Relaxed structures: Ni2In

In Ni2In, every Ni atom was replaced by Co or Pt. Each began in the structure of Ni2In, and the atoms and the lattice relaxed within its symmetry.

Ni2In (P63/mmc), unstable to distortion according to a learned potential, relaxed in r2SCAN (our DFT code):
{"group": "P6_3/mmc", "cell": {"a": 4.263, "c": 5.186}, "sites": [["In", "2d", "1/3", "2/3", 0.75], ["Ni", "2a", 0, 0, 0], ["Ni", "2c", "1/3", "2/3", 0.25]]}

Ni2In (P63/mmc), unstable to distortion according to a learned potential, relaxed in OFR2 (VASP):
{"group": "P6_3/mmc", "cell": {"a": 4.25, "c": 5.166}, "sites": [["In", "2d", "1/3", "2/3", 0.75], ["Ni", "2a", 0, 0, 0], ["Ni", "2c", "1/3", "2/3", 0.25]]}

Ni2In (P63/mmc), unstable to distortion according to a learned potential, relaxed in HSE06 (our DFT code):
{"group": "P6_3/mmc", "cell": {"a": 4.266, "c": 5.193}, "sites": [["In", "2d", "1/3", "2/3", 0.75], ["Ni", "2a", 0, 0, 0], ["Ni", "2c", "1/3", "2/3", 0.25]]}

Co2In (P63/mmc), spin-polarized, unstable to distortion according to a learned potential, relaxed in PBEsol (our DFT code):
{"group": "P6_3/mmc", "cell": {"a": 4.298, "c": 5.043}, "sites": [["Co", "2a", 0, 0, 0], ["Co", "2c", "1/3", "2/3", 0.25], ["In", "2d", "1/3", "2/3", 0.75]]}

Co2In (P63/mmc), spin-polarized, unstable to distortion according to a learned potential, relaxed in OFR2 (VASP):
{"group": "P6_3/mmc", "cell": {"a": 4.307, "c": 5.076}, "sites": [["Co", "2a", 0, 0, 0], ["Co", "2c", "1/3", "2/3", 0.25], ["In", "2d", "1/3", "2/3", 0.75]]}

Co2In (P63/mmc), spin-polarized, unstable to distortion according to a learned potential, relaxed in HSE06 (our DFT code) (doubtful: the run may have ended in a false, metastable or unconverged electronic or spin state):
{"group": "P6_3/mmc", "cell": {"a": 4.482, "c": 5.385}, "sites": [["Co", "2a", 0, 0, 0], ["Co", "2c", "1/3", "2/3", 0.25], ["In", "2d", "1/3", "2/3", 0.75]]}

Pt2In (P63/mmc), unstable to distortion according to a learned potential, relaxed in r2SCAN (our DFT code):
{"group": "P6_3/mmc", "cell": {"a": 4.547, "c": 5.667}, "sites": [["In", "2d", "1/3", "2/3", 0.75], ["Pt", "2a", 0, 0, 0], ["Pt", "2c", "1/3", "2/3", 0.25]]}

Pt2In (P63/mmc), unstable to distortion according to a learned potential, relaxed in PBEsol (our DFT code):
{"group": "P6_3/mmc", "cell": {"a": 4.526, "c": 5.623}, "sites": [["In", "2d", "1/3", "2/3", 0.75], ["Pt", "2a", 0, 0, 0], ["Pt", "2c", "1/3", "2/3", 0.25]]}

Pt2In (P63/mmc), unstable to distortion according to a learned potential, relaxed in OFR2 (VASP):
{"group": "P6_3/mmc", "cell": {"a": 4.532, "c": 5.638}, "sites": [["In", "2d", "1/3", "2/3", 0.75], ["Pt", "2a", 0, 0, 0], ["Pt", "2c", "1/3", "2/3", 0.25]]}

Pt2In (P63/mmc), unstable to distortion according to a learned potential, relaxed in HSE06 (our DFT code):
{"group": "P6_3/mmc", "cell": {"a": 4.539, "c": 5.665}, "sites": [["In", "2d", "1/3", "2/3", 0.75], ["Pt", "2a", 0, 0, 0], ["Pt", "2c", "1/3", "2/3", 0.25]]}

Pt2In (P63/mmc), held on the lattice of Ni2In, relaxed in r2SCAN (our DFT code):
{"group": "P6_3/mmc", "cell": {"a": 4.263, "c": 5.186}, "sites": [["In", "2d", "1/3", "2/3", 0.75], ["Pt", "2a", 0, 0, 0], ["Pt", "2c", "1/3", "2/3", 0.25]]}

Pt2In (P63/mmc), held on the lattice of Ni2In, relaxed in PBEsol (our DFT code):
{"group": "P6_3/mmc", "cell": {"a": 4.247, "c": 5.164}, "sites": [["In", "2d", "1/3", "2/3", 0.75], ["Pt", "2a", 0, 0, 0], ["Pt", "2c", "1/3", "2/3", 0.25]]}

Pt2In (P63/mmc), held on the lattice of Ni2In, relaxed in OFR2 (VASP):
{"group": "P6_3/mmc", "cell": {"a": 4.25, "c": 5.166}, "sites": [["In", "2d", "1/3", "2/3", 0.75], ["Pt", "2a", 0, 0, 0], ["Pt", "2c", "1/3", "2/3", 0.25]]}

Pt2In (P63/mmc), held on the lattice of Ni2In, relaxed in HSE06 (our DFT code):
{"group": "P6_3/mmc", "cell": {"a": 4.266, "c": 5.193}, "sites": [["In", "2d", "1/3", "2/3", 0.75], ["Pt", "2a", 0, 0, 0], ["Pt", "2c", "1/3", "2/3", 0.25]]}
